Relaxed structures: C4H9NO4S

In C4H9NO4S, every N atom was replaced by P or As. Each began in the structure of C4H9NO4S, and the atoms and the lattice relaxed within its symmetry.

C4H9NO4S (Pc), relaxed in HSE06+D3 (VASP):
{"group": "Pc", "cell": {"a": 6.977, "b": 4.806, "c": 12.143, "beta": 117.52}, "sites": [["C", "2a", 0.1631, 0.3188, 0.2726], ["C", "2a", 0.5882, 0.3295, 0.9806], ["C", "2a", 0.7771, 0.4879, 0.5003], ["C", "2a", 0.9777, 0.4943, 0.7588], ["H", "2a", 0.038, 0.3612, 0.8411], ["H", "2a", 0.2733, 0.151, 0.5194], ["H", "2a", 0.3053, 0.3238, 0.6481], ["H", "2a", 0.3297, 0.0298, 0.1502], ["H", "2a", 0.4102, 0.0298, 0.8775], ["H", "2a", 0.514, 0.1776, 0.6385], ["H", "2a", 0.7246, 0.3538, 0.4187], ["H", "2a", 0.8493, 0.3758, 0.2586], ["H", "2a", 0.9093, 0.3835, 0.0047], ["N", "2a", 0.3541, 0.1544, 0.6149], ["O", "2a", 0.2143, 0.1332, 0.3559], ["O", "2a", 0.2539, 0.3511, 0.2059], ["O", "2a", 0.4851, 0.3534, 0.0381], ["O", "2a", 0.5468, 0.1432, 0.8931], ["S", "2a", 0.871, 0.2589, 0.6304]]}

C4H9PO4S (Pc), relaxed in rVV10 (our DFT code):
{"group": "Pc", "cell": {"a": 7.111, "b": 5.156, "c": 13.162, "beta": 121.84}, "sites": [["C", "2a", 0.2215, 0.4853, 0.4982], ["C", "2a", 0.3803, 0.3281, 0.4775], ["C", "2a", 0.3956, 0.3127, 0.7771], ["C", "2a", 0.518, 0.4867, 0.2469], ["H", "2a", 0.0053, 0.3748, 0.1778], ["H", "2a", 0.0072, 0.0758, 0.6752], ["H", "2a", 0.1134, 0.3518, 0.5097], ["H", "2a", 0.1168, 0.4018, 0.9163], ["H", "2a", 0.376, 0.0387, 0.3779], ["H", "2a", 0.6038, 0.3529, 0.3233], ["H", "2a", 0.6423, 0.4164, 0.7349], ["H", "2a", 0.6935, 0.1396, 0.1418], ["H", "2a", 0.7771, 0.152, 0.9993], ["O", "2a", 0.1989, 0.3548, 0.7491], ["O", "2a", 0.2741, 0.1349, 0.4012], ["O", "2a", 0.5075, 0.1112, 0.8337], ["O", "2a", 0.5794, 0.3736, 0.5241], ["P", "2a", 0.8742, 0.1493, 0.1247], ["S", "2a", 0.3448, 0.2779, 0.1187]]}

C4H9PO4S (Pc), relaxed in r2SCAN+D4 (our DFT code):
{"group": "Pc", "cell": {"a": 7.119, "b": 5.111, "c": 13.075, "beta": 120.97}, "sites": [["C", "2a", 0.2257, 0.4828, 0.5006], ["C", "2a", 0.3814, 0.3267, 0.4774], ["C", "2a", 0.393, 0.3086, 0.777], ["C", "2a", 0.5142, 0.4911, 0.2456], ["H", "2a", 0.0022, 0.3822, 0.1767], ["H", "2a", 0.0046, 0.0679, 0.6751], ["H", "2a", 0.1201, 0.3475, 0.513], ["H", "2a", 0.1217, 0.4047, 0.9195], ["H", "2a", 0.3774, 0.0391, 0.377], ["H", "2a", 0.5987, 0.3581, 0.3215], ["H", "2a", 0.6367, 0.4108, 0.7329], ["H", "2a", 0.6922, 0.1485, 0.1396], ["H", "2a", 0.7843, 0.1581, 0.0004], ["O", "2a", 0.1986, 0.3478, 0.7478], ["O", "2a", 0.2767, 0.1386, 0.4005], ["O", "2a", 0.5051, 0.1115, 0.8356], ["O", "2a", 0.5772, 0.371, 0.5232], ["P", "2a", 0.8736, 0.1566, 0.1241], ["S", "2a", 0.3461, 0.2822, 0.1198]]}

C4H9AsO4S (Pc), relaxed in rVV10 (our DFT code):
{"group": "Pc", "cell": {"a": 7.247, "b": 5.214, "c": 13.133, "beta": 121.26}, "sites": [["As", "2a", 0.8764, 0.1474, 0.124], ["C", "2a", 0.227, 0.4825, 0.5004], ["C", "2a", 0.3799, 0.3253, 0.4777], ["C", "2a", 0.3926, 0.3139, 0.7766], ["C", "2a", 0.5148, 0.4884, 0.2472], ["H", "2a", 0.0107, 0.0934, 0.6784], ["H", "2a", 0.0198, 0.3824, 0.1794], ["H", "2a", 0.1223, 0.3523, 0.5139], ["H", "2a", 0.1237, 0.4073, 0.9185], ["H", "2a", 0.3717, 0.0376, 0.3778], ["H", "2a", 0.5968, 0.3563, 0.3234], ["H", "2a", 0.6373, 0.4147, 0.7357], ["H", "2a", 0.6826, 0.1478, 0.1393], ["H", "2a", 0.7781, 0.1455, 0.9908], ["O", "2a", 0.2012, 0.3595, 0.7507], ["O", "2a", 0.2746, 0.1328, 0.403], ["O", "2a", 0.4972, 0.111, 0.83], ["O", "2a", 0.5733, 0.3707, 0.521], ["S", "2a", 0.3497, 0.2816, 0.1194]]}

C4H9AsO4S (Pc), relaxed in r2SCAN+D3(BJ) (our DFT code):
{"group": "Pc", "cell": {"a": 7.228, "b": 5.15, "c": 13.035, "beta": 120.53}, "sites": [["As", "2a", 0.8763, 0.1534, 0.124], ["C", "2a", 0.2294, 0.4808, 0.5021], ["C", "2a", 0.3798, 0.3235, 0.4772], ["C", "2a", 0.391, 0.3114, 0.7767], ["C", "2a", 0.5125, 0.4912, 0.2459], ["H", "2a", 0.0073, 0.0869, 0.678], ["H", "2a", 0.0186, 0.3871, 0.1787], ["H", "2a", 0.1264, 0.4088, 0.9211], ["H", "2a", 0.1266, 0.3487, 0.5167], ["H", "2a", 0.3721, 0.0371, 0.3766], ["H", "2a", 0.5942, 0.3592, 0.3218], ["H", "2a", 0.6334, 0.4097, 0.7338], ["H", "2a", 0.6831, 0.1561, 0.1381], ["H", "2a", 0.7844, 0.1498, 0.9928], ["O", "2a", 0.2014, 0.3557, 0.7502], ["O", "2a", 0.2753, 0.1348, 0.4018], ["O", "2a", 0.4962, 0.1115, 0.8318], ["O", "2a", 0.5709, 0.3679, 0.52], ["S", "2a", 0.3509, 0.284, 0.1201]]}

C4H9AsO4S (Pc), relaxed in r2SCAN+D4 (our DFT code):
{"group": "Pc", "cell": {"a": 7.262, "b": 5.162, "c": 13.046, "beta": 120.49}, "sites": [["As", "2a", 0.8766, 0.1555, 0.124], ["C", "2a", 0.2309, 0.4815, 0.5021], ["C", "2a", 0.3805, 0.3236, 0.4774], ["C", "2a", 0.3895, 0.3103, 0.7763], ["C", "2a", 0.5111, 0.4927, 0.246], ["H", "2a", 0.0072, 0.084, 0.6782], ["H", "2a", 0.018, 0.3889, 0.1781], ["H", "2a", 0.1275, 0.3502, 0.5159], ["H", "2a", 0.1296, 0.4072, 0.9213], ["H", "2a", 0.3719, 0.0374, 0.3766], ["H", "2a", 0.5921, 0.3615, 0.3221], ["H", "2a", 0.6319, 0.4084, 0.7343], ["H", "2a", 0.6844, 0.159, 0.1382], ["H", "2a", 0.7853, 0.1508, 0.9931], ["O", "2a", 0.2001, 0.3536, 0.7486], ["O", "2a", 0.276, 0.1358, 0.402], ["O", "2a", 0.4946, 0.1119, 0.8323], ["O", "2a", 0.5709, 0.3668, 0.5204], ["S", "2a", 0.3517, 0.285, 0.1204]]}
